Relaxed structures: InP

In InP, one In atom in 27 was replaced by Te or Au. All runs used one cell of 54 atoms, in which the atoms and the lattice relaxed.

InP (Fm-3m), relaxed in r2SCAN+SOC:
{"group": "Fm-3m", "cell": {"a": 5.494}, "sites": [["In", "4a", 0, 0, 0], ["P", "4b", 0, 0, 0.5]]}

Te substituting for In in InP (Fm-3m), 1 in 27, relaxed in r2SCAN:
{"group": "Fm-3m", "cell": {"a": 16.505}, "sites": [["In", "24e", 0, 0, 0.3356], ["In", "32f", 0.1668, 0.1668, 0.3332], ["In", "48h", 0, 0.1672, 0.1672], ["P", "4b", 0, 0, 0.5], ["P", "24e", 0, 0, 0.1659], ["P", "32f", 0.1665, 0.1665, 0.1665], ["P", "48i", 0, 0.1667, 0.3333], ["Te", "4a", 0, 0, 0]]}

Te substituting for In in InP (Fm-3m), 1 in 27, relaxed in PBEsol:
{"group": "Fm-3m", "cell": {"a": 16.393}, "sites": [["In", "24e", 0, 0, 0.335], ["In", "32f", 0.1668, 0.1668, 0.3332], ["In", "48h", 0, 0.167, 0.167], ["P", "4b", 0, 0, 0.5], ["P", "24e", 0, 0, 0.1665], ["P", "32f", 0.1667, 0.1667, 0.1667], ["P", "48i", 0, 0.1667, 0.3333], ["Te", "4a", 0, 0, 0]]}

Te substituting for In in InP (Fm-3m), 1 in 27, relaxed in r2SCAN+SOC:
{"group": "Fm-3m", "cell": {"a": 16.501}, "sites": [["In", "24e", 0, 0, 0.3356], ["In", "32f", 0.1668, 0.1668, 0.3332], ["In", "48h", 0, 0.1672, 0.1672], ["P", "4b", 0, 0, 0.5], ["P", "24e", 0, 0, 0.166], ["P", "32f", 0.1665, 0.1665, 0.1665], ["P", "48i", 0, 0.1667, 0.3333], ["Te", "4a", 0, 0, 0]]}

Au substituting for In in InP (Fm-3m), 1 in 27, relaxed in r2SCAN:
{"group": "Fm-3m", "cell": {"a": 16.452}, "sites": [["Au", "4a", 0, 0, 0], ["In", "24e", 0, 0, 0.3341], ["In", "32f", 0.1666, 0.1666, 0.3334], ["In", "48h", 0, 0.1667, 0.1667], ["P", "4b", 0, 0, 0.5], ["P", "24e", 0, 0, 0.1574], ["P", "32f", 0.167, 0.167, 0.167], ["P", "48i", 0, 0.1668, 0.3332]]}

Au substituting for In in InP (Fm-3m), 1 in 27, relaxed in PBEsol:
{"group": "Fm-3m", "cell": {"a": 16.34}, "sites": [["Au", "4a", 0, 0, 0], ["In", "24e", 0, 0, 0.3332], ["In", "32f", 0.1665, 0.1665, 0.3335], ["In", "48h", 0, 0.1667, 0.1667], ["P", "4b", 0, 0, 0.5], ["P", "24e", 0, 0, 0.1568], ["P", "32f", 0.167, 0.167, 0.167], ["P", "48i", 0, 0.1669, 0.3331]]}

Au substituting for In in InP (Fm-3m), 1 in 27, relaxed in r2SCAN+SOC:
{"group": "Fm-3m", "cell": {"a": 16.447}, "sites": [["Au", "4a", 0, 0, 0], ["In", "24e", 0, 0, 0.3344], ["In", "32f", 0.1666, 0.1666, 0.3334], ["In", "48h", 0, 0.1667, 0.1667], ["P", "4b", 0, 0, 0.5], ["P", "24e", 0, 0, 0.1566], ["P", "32f", 0.1669, 0.1669, 0.1669], ["P", "48i", 0, 0.1667, 0.3333]]}
